Trigonal SnSiNSb from first principles

SnSiNSb was modelled from PbSiNBi (P3m1; itself made from GaN by substitution) by replacing Bi by As, then replacing Pb by Sn, then replacing As by Sb.

The geometry is from rev-vdW-DF2 (VASP, 520 eV cutoff) under symmetry constraints.

Computing times, on virtual CPUs of a shared server
Method | k-points | One run
rev-vdW-DF2 (VASP) | 13×13×5 | 3.8 min on 1 CPU
r2SCAN+rVV10 (VASP) | 13×13×5 | 9.1 min on 1 CPU
One run is the wall time to compute the 4-atom cell from scratch, at fixed geometry with those k-points, plus any analysis of its bands, orbitals and charges, which differs between methods.

A machine-learned potential finds that this structure, once disturbed, distorts and gains at least 57 meV per atom. The density of states is a broadened average over interpolated bands, and can be 20% or more from the value at the Fermi level itself.

Trigonal, P3m1 (No. 156), with a = 3.786 Å, c = 8.146 Å
N 1b (1/3, 2/3, 0.807)
Si 1b (1/3, 2/3, 0.591)
Sn 1a (0, 0, 0.926)
Sb 1a (0, 0, 0.427)

At 0 K, local-orbital LDA in the program SIESTA finds no imaginary vibration at the zone centre. In rev-vdW-DF2 it is unstable against its elements.

Formation energy (eV/atom): rev-vdW-DF2 gives 0.132
Volume per atom (Å³): rev-vdW-DF2 gives 25.28
Density of states at E_F (states/eV per atom): rev-vdW-DF2 gives 0.12

It has no band gap in rev-vdW-DF2, and the states at the Fermi level are mainly Sb p and Sn p.